Ta2Cd (I4/mmm)

Ta2Cd was derived from Ta2Sn (I4/mmm) by replacing Sn by Cd.

Method
The geometry is from r2SCAN (our DFT code, 500 eV cutoff) under symmetry constraints. Single-point runs followed with all-electron PBEsol+SOC (FLEUR). Values from the hybrid HSE06 (our DFT code) and PBEsol (our DFT code) follow a separate relaxation.

Computing times, on virtual CPUs of a shared AMD EPYC server
Method | k-points | One run
r2SCAN (our DFT code) | 11×11×11 | 31 s on 1 CPU
PBEsol (our DFT code) | 11×11×11 | 20 s on 1 CPU
PBEsol+SOC (FLEUR) | 11×11×11 | not given
MS-B86bl (VASP) | 11×11×11 | not given
r2SCAN+SOC (our DFT code) | 11×11×11 | 82 s on 4 CPUs
HSE06 (our DFT code) | 9×9×9 | 42 s on 4 CPUs
One run is the wall time to compute the 3-atom cell from scratch, at fixed geometry with those k-points, plus any analysis of its bands, orbitals and charges, which differs between methods.

The Fermi velocity is from interpolated bands, which at times puts it 10 to 20% too low. HSE06 tends to make a metal's bands too wide and its moments too large, so a GGA is often nearer to measurement. The density of states is a broadened average over interpolated bands, and can be 20% or more from the value at the Fermi level itself.

Structure
The crystal is tetragonal (I4/mmm). Its primitive cell in POSCAR format:
Ta2Cd
1.0
0 -3.4323 0
-3.4323 0 0
1.7161 -1.7161 -4.8101
Cd Ta
1 2
Direct
0 0 0
0.3219 0.6781 0.3561
0.6781 0.3219 0.6439

Properties
Property | Method and value
Formation energy (eV/atom) | r2SCAN gives 0.338, HSE06 gives 0.327, PBEsol gives 0.326
Volume per atom (Å³) | r2SCAN gives 18.89, HSE06 gives 18.97, PBEsol gives 18.45
Density of states at E_F (states/eV per atom) | r2SCAN gives 1.02, HSE06 gives 0.78, PBEsol gives 1.12, PBEsol+SOC gives 1.18
Highest phonon at Γ (cm⁻¹) | HSE06 gives 170, PBEsol gives 173
Mean Fermi velocity (10⁵ m/s) | r2SCAN gives 3.5, HSE06 gives 4.3, PBEsol gives 3.1, PBEsol+SOC gives 2.9

It has no band gap in r2SCAN, and the states at the Fermi level are mainly Ta d. It has none in HSE06 either.

Stability
At 0 K, r2SCAN finds almost no stiffness against one strain, though AM05 in the program VASP finds no imaginary vibration at the zone centre. In r2SCAN it is unstable against its elements.